Computed properties of TiTaCu2 (Fm-3m)

TiTaCu2 was modelled from TiTaMo2 (Fm-3m; itself made from TiWMo2 by substitution) by replacing Mo by Cu.

How was it computed?
Structure relaxed by PBE in the program VASP. Relaxed separately: the machine-learned potential MACE-MPA-0.

Computing times, on virtual CPUs of a shared server
Method | k-points | One run
PBE (VASP) | 10×10×10 | not given
r2SCAN (GPAW) | 10×10×10 | 1.9 min on 2 CPUs
MACE-MPA-0 | n/a | under 1 s on 1 CPU
One run is the wall time to compute the 4-atom cell from scratch, at fixed geometry with those k-points, plus any analysis of its bands, orbitals and charges, which differs between methods.

A machine-learned potential finds that this structure, once disturbed, distorts and gains at least 41 meV per atom. The plasma energy is the unscreened one, from the bands' slopes on the Fermi surface, which was sampled on a fine grid of its own, and not on the k-mesh. It is not the plasmon's energy, which is shifted by transitions between bands. Among metals that have been measured, Drude fits to optical data mostly come within 10% of such values for simple and noble metals. They are up to about 40% lower for transition metals and their compounds, and lower still for strongly correlated ones. Spin-orbit coupling can matter with Ta: in tests on metals with 5d elements, it lowered the plasma energy by 5% typically and 17% at most. The product ρλ of resistivity and mean free path follows from the Fermi surface alone, which was sampled on a fine grid of its own, and not on the k-mesh. It assumes one mean free path λ for all electrons, and gives neither ρ nor λ by itself. The smaller it is, the less resistivity a thin film's or wire's surfaces add. As a guide to real films it is rough: among metals that have been measured, fits to resistivity against thickness match it for some, and are larger for most, at times tenfold. Spin-orbit coupling can matter with Ta: in tests on W and Pt, it raised ρλ by 10 to 25%.

Where are the atoms?
The crystal is cubic (Fm-3m). Its primitive cell in extended XYZ format, in Å:
4
Lattice="0 3.0983 3.0983 3.0983 0 3.0983 3.0983 3.0983 0" pbc="T T T"
Ti 3.098 3.098 3.098
Cu 1.549 1.549 1.549
Cu 4.647 4.647 4.647
Ta 0 0 0

What does the calculation predict?
Property | PBE | MACE-MPA-0
Formation energy (eV/atom) | 0.093 | 0.081
Volume per atom (Å³) | 14.87 | 14.60
Drude plasma energy (mean over directions), in eV | 3.54 | n/a
Resistivity times mean free path, ρλ (mean over directions), in 10⁻¹⁶ Ω m² | 11.11 | n/a

It has no band gap in PBE, and the states at the Fermi level are mainly Ti d and Ta d.

What is known of its stability?
At 0 K, PBE finds no imaginary vibration at the zone centre, though MACE-MPA-0 finds it unstable against strain. In PBE it is unstable against its elements.